Relaxed structures: Sn2Ge3Se2Te3

One point defect at a time was put into Sn2Ge3Se2Te3: Ge vacancy (site 3 of 3); Se-on-Te antisite (next to 3 Ge). The perfect cell has 40 atoms. Its lattice was held, and the atoms relaxed.

Sn2Ge3Se2Te3 (R3m), relaxed in PBEsol:
{"group": "R3m", "cell": {"a": 4.172, "c": 52.226}, "sites": [["Ge", "3a", 0, 0, 0.2051], ["Ge", "3a", 0, 0, 0.5962], ["Ge", "3a", 0, 0, 0.9959], ["Se", "3a", 0, 0, 0.6962], ["Se", "3a", 0, 0, 0.905], ["Sn", "3a", 0, 0, 0.3917], ["Sn", "3a", 0, 0, 0.8005], ["Te", "3a", 0, 0, 0.0998], ["Te", "3a", 0, 0, 0.3001], ["Te", "3a", 0, 0, 0.5093]]}

A neutral Ge vacancy (site 3 of 3) in Sn2Ge3Se2Te3 (R3m), 40-atom cell, relaxed in r2SCAN:
{"group": "R3m", "cell": {"a": 8.391, "c": 55.396}, "sites": [["Ge", "3a", 0, 0, 0.0062], ["Ge", "3a", 0, 0, 0.7894], ["Ge", "9b", 0.0034, 0.5017, 0.0063], ["Ge", "9b", 0.0103, 0.5052, 0.7989], ["Ge", "9b", 0.0124, 0.5062, 0.4069], ["Se", "3a", 0, 0, 0.0957], ["Se", "3a", 0, 0, 0.3012], ["Se", "9b", 0.001, 0.5005, 0.3002], ["Se", "9b", 0.1801, 0.3602, 0.4291], ["Sn", "3a", 0, 0, 0.1963], ["Sn", "3a", 0, 0, 0.6068], ["Sn", "9b", 0.002, 0.501, 0.2003], ["Sn", "9b", 0.1669, 0.3337, 0.9415], ["Te", "3a", 0, 0, 0.4912], ["Te", "3a", 0, 0, 0.6991], ["Te", "3a", 0, 0, 0.8978], ["Te", "9b", 0.0013, 0.5006, 0.4915], ["Te", "9b", 0.0048, 0.5024, 0.8972], ["Te", "9b", 0.1675, 0.335, 0.0323]]}

A neutral Ge vacancy (site 3 of 3) in Sn2Ge3Se2Te3 (R3m), 40-atom cell, relaxed in PBEsol:
{"group": "R3m", "cell": {"a": 8.344, "c": 52.226}, "sites": [["Ge", "3a", 0, 0, 0.2099], ["Ge", "3a", 0, 0, 0.9946], ["Ge", "9b", 0.1697, 0.3393, 0.3286], ["Ge", "9b", 0.1707, 0.3413, 0.5379], ["Ge", "9b", 0.1719, 0.3437, 0.929], ["Se", "3a", 0, 0, 0.6961], ["Se", "3a", 0, 0, 0.9045], ["Se", "9b", 0.0212, 0.5106, 0.904], ["Se", "9b", 0.1684, 0.3368, 0.0302], ["Sn", "3a", 0, 0, 0.3932], ["Sn", "3a", 0, 0, 0.8037], ["Sn", "9b", 0.1674, 0.3348, 0.7252], ["Sn", "9b", 0.1681, 0.3363, 0.1342], ["Te", "3a", 0, 0, 0.1002], ["Te", "3a", 0, 0, 0.3003], ["Te", "3a", 0, 0, 0.5094], ["Te", "9b", 0.0004, 0.5002, 0.2996], ["Te", "9b", 0.1672, 0.3344, 0.8416], ["Te", "9b", 0.169, 0.338, 0.4336]]}

A neutral Se-on-Te antisite (next to 3 Ge) in Sn2Ge3Se2Te3 (R3m), 40-atom cell, relaxed in r2SCAN:
{"group": "R3m", "cell": {"a": 8.391, "c": 55.396}, "sites": [["Ge", "3a", 0, 0, 0.2978], ["Ge", "3a", 0, 0, 0.5056], ["Ge", "3a", 0, 0, 0.9049], ["Ge", "9b", 0.1678, 0.3356, 0.8392], ["Ge", "9b", 0.1685, 0.337, 0.2388], ["Ge", "9b", 0.1743, 0.3485, 0.6308], ["Se", "3a", 0, 0, 0.594], ["Se", "3a", 0, 0, 0.801], ["Se", "3a", 0, 0, 0.9868], ["Se", "9b", 0.0017, 0.5009, 0.5937], ["Se", "9b", 0.1667, 0.3335, 0.1351], ["Sn", "3a", 0, 0, 0.1092], ["Sn", "3a", 0, 0, 0.7017], ["Sn", "9b", 0.0064, 0.5032, 0.7002], ["Sn", "9b", 0.1669, 0.3338, 0.4423], ["Te", "3a", 0, 0, 0.1989], ["Te", "3a", 0, 0, 0.3957], ["Te", "9b", 0.0003, 0.5002, 0.1987], ["Te", "9b", 0.0005, 0.5002, 0.9903], ["Te", "9b", 0.1667, 0.3335, 0.7324]]}

A neutral Se-on-Te antisite (next to 3 Ge) in Sn2Ge3Se2Te3 (R3m), 40-atom cell, relaxed in PBEsol:
{"group": "R3m", "cell": {"a": 8.344, "c": 52.226}, "sites": [["Ge", "3a", 0, 0, 0.0963], ["Ge", "3a", 0, 0, 0.4961], ["Ge", "3a", 0, 0, 0.7044], ["Ge", "9b", 0.0039, 0.502, 0.4958], ["Ge", "9b", 0.007, 0.5035, 0.0956], ["Ge", "9b", 0.0184, 0.5092, 0.7043], ["Se", "3a", 0, 0, 0.011], ["Se", "3a", 0, 0, 0.1966], ["Se", "3a", 0, 0, 0.4039], ["Se", "9b", 0.0006, 0.5003, 0.1963], ["Se", "9b", 0.1677, 0.3355, 0.7381], ["Sn", "3a", 0, 0, 0.3001], ["Sn", "3a", 0, 0, 0.8917], ["Sn", "9b", 0.0014, 0.5007, 0.8921], ["Sn", "9b", 0.1688, 0.3376, 0.635], ["Te", "3a", 0, 0, 0.6022], ["Te", "3a", 0, 0, 0.7996], ["Te", "9b", 0.0005, 0.5002, 0.0091], ["Te", "9b", 0.0011, 0.5006, 0.5997], ["Te", "9b", 0.1669, 0.3338, 0.1334]]}
